Relaxed structures: In2GaBAs4

In In2GaBAs4, one As atom in 16 (next to 2 B) was replaced by C, N or S. All runs used one cell of 32 atoms, in which the atoms and the lattice relaxed.

C substituting for As (next to 2 B) in In2GaBAs4 (Pmm2), 1 in 16, relaxed in r2SCAN:
{"group": "Fmm2", "cell": {"a": 15.656, "b": 16.534, "c": 11.129}, "sites": [["As", "4a", 0, 0, 0.2829], ["As", "8b", 0.25, 0.25, 0.2475], ["As", "8c", 0, 0.2263, 0.2949], ["As", "8d", 0.2489, 0, 0.2531], ["As", "16e", 0.1082, 0.1211, 0.4926], ["As", "16e", 0.1089, 0.1213, 0.9647], ["B", "8c", 0, 0.0743, 0.8792], ["B", "8c", 0, 0.1126, 0.3769], ["C", "4a", 0, 0, 0.7961], ["Ga", "16e", 0.2454, 0.1239, 0.3713], ["In", "8d", 0.1045, 0, 0.6506], ["In", "8d", 0.1179, 0, 0.1153], ["In", "16e", 0.1078, 0.2433, 0.118]]}

C substituting for As (next to 2 B) in In2GaBAs4 (Pmm2), 1 in 16, relaxed in PBEsol:
{"group": "Fmm2", "cell": {"a": 15.571, "b": 16.472, "c": 11.064}, "sites": [["As", "4a", 0, 0, 0.2821], ["As", "8b", 0.25, 0.25, 0.2458], ["As", "8c", 0, 0.2276, 0.3006], ["As", "8d", 0.2486, 0, 0.2528], ["As", "16e", 0.1074, 0.1207, 0.4926], ["As", "16e", 0.1084, 0.1227, 0.9633], ["B", "8c", 0, 0.0745, 0.8792], ["B", "8c", 0, 0.1117, 0.3766], ["C", "4a", 0, 0, 0.7959], ["Ga", "16e", 0.2447, 0.1245, 0.3712], ["In", "8d", 0.1038, 0, 0.6512], ["In", "8d", 0.1177, 0, 0.1127], ["In", "16e", 0.1058, 0.2437, 0.1189]]}

C substituting for As (next to 2 B) in In2GaBAs4 (Pmm2), 1 in 16, relaxed in r2SCAN+D4:
{"group": "Fmm2", "cell": {"a": 15.595, "b": 16.464, "c": 11.087}, "sites": [["As", "4a", 0, 0, 0.2826], ["As", "8b", 0.25, 0.25, 0.2474], ["As", "8c", 0, 0.2268, 0.2957], ["As", "8d", 0.2487, 0, 0.2531], ["As", "16e", 0.1082, 0.121, 0.4926], ["As", "16e", 0.109, 0.1217, 0.9644], ["B", "8c", 0, 0.0746, 0.8789], ["B", "8c", 0, 0.1126, 0.3769], ["C", "4a", 0, 0, 0.7958], ["Ga", "16e", 0.2452, 0.124, 0.3715], ["In", "8d", 0.1046, 0, 0.6507], ["In", "8d", 0.1179, 0, 0.1148], ["In", "16e", 0.1076, 0.2434, 0.1182]]}

N substituting for As (next to 2 B) in In2GaBAs4 (Pmm2), 1 in 16, relaxed in r2SCAN:
{"group": "Fmm2", "cell": {"a": 15.135, "b": 16.523, "c": 11.832}, "sites": [["As", "4a", 0, 0, 0.5245], ["As", "8b", 0.25, 0.25, 0.4967], ["As", "8c", 0, 0.2322, 0.5398], ["As", "8d", 0.229, 0, 0.0003], ["As", "16e", 0.1121, 0.1226, 0.722], ["As", "16e", 0.1166, 0.1231, 0.2348], ["B", "8c", 0, 0.0747, 0.1707], ["B", "8c", 0, 0.1152, 0.6129], ["Ga", "16e", 0.2479, 0.124, 0.1132], ["In", "8d", 0.0918, 0, 0.8657], ["In", "8d", 0.1315, 0, 0.3755], ["In", "16e", 0.109, 0.2494, 0.8623], ["N", "4a", 0, 0, 0.1238]]}

N substituting for As (next to 2 B) in In2GaBAs4 (Pmm2), 1 in 16, relaxed in PBEsol:
{"group": "Fmm2", "cell": {"a": 15.078, "b": 16.456, "c": 11.735}, "sites": [["As", "4a", 0, 0, 0.5242], ["As", "8b", 0.25, 0.25, 0.4949], ["As", "8c", 0, 0.2324, 0.5455], ["As", "8d", 0.23, 0, 0.0006], ["As", "16e", 0.1112, 0.1222, 0.7227], ["As", "16e", 0.1157, 0.1241, 0.2332], ["B", "8c", 0, 0.0751, 0.1674], ["B", "8c", 0, 0.1139, 0.6132], ["Ga", "16e", 0.2487, 0.1247, 0.1132], ["In", "8d", 0.0916, 0, 0.8682], ["In", "8d", 0.131, 0, 0.3733], ["In", "16e", 0.1068, 0.2491, 0.8635], ["N", "4a", 0, 0, 0.1191]]}

N substituting for As (next to 2 B) in In2GaBAs4 (Pmm2), 1 in 16, relaxed in r2SCAN+D4:
{"group": "Fmm2", "cell": {"a": 15.088, "b": 16.436, "c": 11.775}, "sites": [["As", "4a", 0, 0, 0.5242], ["As", "8b", 0.25, 0.25, 0.4963], ["As", "8c", 0, 0.2329, 0.5407], ["As", "8d", 0.2292, 0, 0.0005], ["As", "16e", 0.1122, 0.1223, 0.7223], ["As", "16e", 0.1164, 0.1234, 0.2343], ["B", "8c", 0, 0.0748, 0.1692], ["B", "8c", 0, 0.1152, 0.6131], ["Ga", "16e", 0.2481, 0.1242, 0.1133], ["In", "8d", 0.0916, 0, 0.8672], ["In", "8d", 0.1314, 0, 0.375], ["In", "16e", 0.1087, 0.2491, 0.8626], ["N", "4a", 0, 0, 0.1213]]}

S substituting for As (next to 2 B) in In2GaBAs4 (Pmm2), 1 in 16, spin-polarized, relaxed in r2SCAN:
32
Lattice="8.0723 0 5.6436 -8.1943 0 5.817 -0.061 -7.9151 5.7303" pbc="T T T"
In -2.064 -1.785 2.79
In 2.006 -1.837 2.871
As 1.944 -3.975 4.312
As -2.17 -0.002 4.725
As 1.657 -0.002 4.701
As -5.996 -0.002 4.762
Ga -0.086 -3.943 5.682
B -7.958 -0.002 5.773
B -0.247 -0.002 5.784
B -4.109 -0.002 5.867
B 3.314 -0.002 5.901
As 3.933 -1.738 6.827
As -0.031 -6.154 6.908
As -0.073 -1.769 6.944
As -4.108 -1.731 7.088
In -2.125 -6.135 8.52
In 1.945 -6.082 8.602
In 1.986 -1.846 8.553
In -2.006 -1.857 8.651
As 1.883 -3.944 10.042
As 5.936 -3.921 9.976
As -2.197 -3.998 10.063
S -1.498 -0.002 10.338
Ga -0.147 -3.976 11.412
Ga 3.91 -3.933 11.403
Ga -4.223 -3.986 11.49
As 3.872 -6.181 12.558
As -0.092 -1.765 12.638
As -0.134 -6.15 12.674
As -4.169 -6.188 12.818
In 1.925 -6.073 14.284
In -2.067 -6.062 14.381

S substituting for As (next to 2 B) in In2GaBAs4 (Pmm2), 1 in 16, spin-polarized, relaxed in PBEsol:
32
Lattice="8.0512 0 5.621 -8.1591 0 5.774 -0.054 -7.9058 5.6975" pbc="T T T"
In -2.043 -1.769 2.764
In 2.008 -1.832 2.862
As 1.944 -3.981 4.273
As -5.954 -0.002 4.733
As -2.161 -0.002 4.707
As 1.637 -0.002 4.692
Ga -0.085 -3.941 5.643
B -7.909 -0.002 5.724
B -4.08 -0.002 5.826
B -0.261 -0.002 5.757
B 3.239 -0.002 5.957
As 3.943 -1.729 6.769
As -0.007 -6.158 6.858
As -0.068 -1.759 6.895
As -4.077 -1.711 7.047
In -2.097 -6.141 8.461
In 1.987 -1.826 8.49
In 1.954 -6.078 8.56
In -1.986 -1.836 8.615
As 5.925 -3.909 9.91
As -2.18 -4 9.987
As 1.89 -3.929 9.971
S -1.49 -0.002 10.318
Ga -0.139 -3.969 11.34
Ga 3.908 -3.905 11.345
Ga -4.197 -4.005 11.421
As 3.889 -6.181 12.466
As -0.122 -6.151 12.593
As -0.061 -1.752 12.555
As -4.131 -6.199 12.744
In 1.933 -6.084 14.187
In -2.04 -6.074 14.312

S substituting for As (next to 2 B) in In2GaBAs4 (Pmm2), 1 in 16, spin-polarized, relaxed in r2SCAN+D4:
32
Lattice="8.0417 0 5.626 -8.158 0 5.7915 -0.0582 -7.8843 5.7088" pbc="T T T"
In -2.054 -1.777 2.776
In 2 -1.832 2.863
As 1.937 -3.962 4.298
As -2.128 -3.903 4.315
As -5.968 -0.002 4.74
As -2.161 -0.002 4.706
As 1.648 -0.002 4.682
Ga -0.086 -3.927 5.663
B -7.921 -0.002 5.749
B -4.089 -0.002 5.841
B -0.248 -0.002 5.762
B 3.315 -0.002 5.86
As 3.926 -1.732 6.794
As -0.026 -6.128 6.882
As -0.071 -1.763 6.921
As -4.087 -1.725 7.061
In -2.112 -6.112 8.485
In 1.987 -1.838 8.517
In 1.942 -6.056 8.572
In -1.998 -1.845 8.625
As -2.186 -3.985 10.024
As 1.879 -3.926 10.007
S -1.5 -0.002 10.313
Ga -4.202 -3.976 11.447
Ga -0.144 -3.961 11.372
Ga 3.898 -3.913 11.364
As 3.867 -6.156 12.503
As -0.129 -6.126 12.629
As -0.084 -1.761 12.591
As -4.145 -6.164 12.77
In 1.929 -6.05 14.226
In -2.056 -6.043 14.334
